Relaxed structures: CGe4Si7

The amount of Ga in CGe4Si7 was varied, by putting it in place of one Ge atom (next to 2 Ge and 2 Si) in cells of 36, 24 and 12 atoms. In each cell the atoms and the lattice relaxed.

Ga substituting for Ge (next to 2 Ge and 2 Si) in CGe4Si7 (Cm), 8.33% Ga, relaxed in r2SCAN:
36
Lattice="-7.0543 -5.5795 0.015 -7.0543 5.5795 0.015 2.5145 0 -8.7104" pbc="T T T"
Ge -0.418 1.86 -8.351
Ge -0.394 -1.904 -8.349
Ge -7.448 0.044 -8.333
Si -3.643 -3.72 -7.795
Si -3.636 -0.008 -7.809
Si -3.636 3.727 -7.809
Si -3.702 -1.864 -6.359
Si -3.687 1.86 -6.37
Si -10.757 0.004 -6.344
Ge -7.395 -3.72 -5.935
Ge -7.399 -0.002 -5.943
Ge -7.399 3.721 -5.943
Si -5.972 -1.849 -5.456
Si 1.083 -0.01 -5.471
Si -5.964 1.86 -5.454
C -2.231 -1.856 -5.031
C -9.286 -0.004 -5.015
C -2.234 1.86 -5.026
Si -9.394 -1.857 -3.965
Si -2.34 -0.003 -3.98
Si -9.398 1.86 -3.979
Si -5.62 -1.872 -3.21
Si -12.675 0.012 -3.195
Si -5.614 1.86 -3.198
Si -4.34 -3.72 -2.758
Si -4.36 -0.009 -2.737
Si -4.36 3.729 -2.737
Ge -7.739 -1.869 -2.156
Ge -0.685 0.01 -2.171
Ge -7.743 1.86 -2.166
Si -7.893 -3.72 -0.669
Si -7.884 -0.004 -0.69
Si -7.884 3.724 -0.69
Ge -11.213 -1.83 -0.367
Ge -4.159 -0.03 -0.382
Ga -11.273 1.86 -0.402

Ga substituting for Ge (next to 2 Ge and 2 Si) in CGe4Si7 (Cm), 8.33% Ga, relaxed in PBEsol:
36
Lattice="-7.0317 -5.5671 0.0206 -7.0317 5.5671 0.0206 2.5134 0 -8.6881" pbc="T T T"
Ge -0.385 -1.913 -8.317
Ge -7.417 0.058 -8.296
Ge -0.418 1.856 -8.32
Si -3.624 -3.711 -7.759
Si -3.616 -0.008 -7.775
Si -3.616 3.72 -7.775
Si -3.677 -1.859 -6.325
Si -10.709 0.003 -6.304
Si -3.666 1.856 -6.337
Ge -7.381 -3.711 -5.899
Ge -7.38 0.001 -5.906
Ge -7.38 3.71 -5.906
Si 1.086 -0.01 -5.461
Si -5.946 -1.846 -5.44
Si -5.936 1.856 -5.429
C -2.216 -1.853 -5.004
C -9.248 -0.003 -4.983
C -2.223 1.856 -4.998
Si -9.354 -1.854 -3.978
Si -2.322 -0.002 -3.999
Si -9.353 1.856 -3.995
Si -5.604 -1.868 -3.189
Si -12.636 0.012 -3.169
Si -5.592 1.856 -3.172
Si -4.309 -3.711 -2.775
Si -4.329 -0.012 -2.744
Si -4.329 3.723 -2.744
Ge -0.696 0.012 -2.166
Ge -7.728 1.856 -2.157
Ge -7.728 -1.868 -2.146
Si -7.87 -3.711 -0.651
Si -7.856 -0.004 -0.678
Si -7.856 3.716 -0.678
Ge -11.181 -1.816 -0.367
Ge -4.149 -0.04 -0.388
Ga -11.257 1.856 -0.415

Ga substituting for Ge (next to 2 Ge and 2 Si) in CGe4Si7 (Cm), 12.5% Ga, relaxed in r2SCAN:
24
Lattice="-7.0601 -1.8527 0.0195 -0.0025 7.4196 0.0007 2.5212 3.7082 -8.719" pbc="T T T"
Ge -0.407 9.24 -8.36
Ge -0.378 5.599 -8.345
Si -3.63 3.714 -7.81
Si -3.642 7.418 -7.805
Si -3.699 1.851 -6.366
Si -3.702 5.57 -6.363
Ge -0.347 9.277 -5.969
Ge -0.341 5.561 -5.95
Si 1.092 3.706 -5.472
Si 1.088 7.423 -5.475
C -2.228 1.852 -5.035
C -2.232 5.569 -5.032
Si -2.343 3.711 -3.994
Si -2.342 7.42 -3.985
Si -5.627 1.862 -3.2
Si -5.624 5.56 -3.204
Si -4.343 3.71 -2.762
Si -4.36 0.004 -2.736
Ge -0.69 3.717 -2.175
Ge -0.687 7.411 -2.175
Si -0.825 1.85 -0.702
Si -0.843 5.568 -0.681
Ge -4.158 0.011 -0.376
Ga -4.23 3.698 -0.418

Ga substituting for Ge (next to 2 Ge and 2 Si) in CGe4Si7 (Cm), 12.5% Ga, relaxed in PBEsol:
24
Lattice="-7.0393 -1.8481 0.025 -0.0025 7.4015 0.0009 2.5208 3.6988 -8.6984" pbc="T T T"
Ge -0.37 5.597 -8.314
Ge -0.412 9.204 -8.337
Si -3.607 3.706 -7.779
Si -3.625 7.399 -7.768
Si -3.674 1.849 -6.334
Si -3.679 5.555 -6.327
Ge -0.344 5.549 -5.92
Ge -0.353 9.253 -5.947
Si 1.096 3.695 -5.466
Si 1.092 7.406 -5.46
C -2.213 1.847 -5.009
C -2.218 5.555 -5.005
Si -2.32 3.701 -4.01
Si -2.324 7.402 -3.997
Si -5.611 1.857 -3.185
Si -5.608 5.548 -3.18
Si -4.315 3.7 -2.779
Si -4.331 0.005 -2.741
Ge -0.696 3.709 -2.169
Ge -0.696 7.391 -2.166
Si -0.819 1.846 -0.692
Si -0.843 5.552 -0.668
Ge -4.144 0.017 -0.38
Ga -4.239 3.682 -0.438

Ga substituting for Ge (next to 2 Ge and 2 Si) in CGe4Si7 (Cm), 25% Ga, relaxed in r2SCAN:
12
Lattice="0 -3.6875 0 -7.0716 -1.8437 0.044 2.5566 0 -8.7535" pbc="T T T"
Ge -0.341 -1.844 -8.373
Si -3.612 -3.687 -7.8
Si -3.691 -1.844 -6.362
Ge -0.325 -1.844 -5.974
Si 1.112 -3.687 -5.491
C -2.208 -1.844 -5.043
Si -2.323 -3.687 -4.003
Si -5.624 -1.844 -3.186
Si -4.332 -3.687 -2.767
Ge -0.677 -3.687 -2.174
Si -0.824 -1.844 -0.679
Ga -4.245 -3.687 -0.405

Ga substituting for Ge (next to 2 Ge and 2 Si) in CGe4Si7 (Cm), 25% Ga, relaxed in PBEsol:
12
Lattice="0 -3.6739 0 -7.0527 -1.837 0.0501 2.5574 0 -8.7381" pbc="T T T"
Ge -0.345 -1.837 -8.353
Si -3.589 -3.674 -7.772
Si -3.667 -1.837 -6.332
Ge -0.329 -1.837 -5.956
Si 1.118 -3.674 -5.483
C -2.192 -1.837 -5.021
Si -2.301 -3.674 -4.011
Si -5.612 -1.837 -3.17
Si -4.305 -3.674 -2.779
Ge -0.683 -3.674 -2.165
Si -0.823 -1.837 -0.665
Ga -4.244 -3.674 -0.421
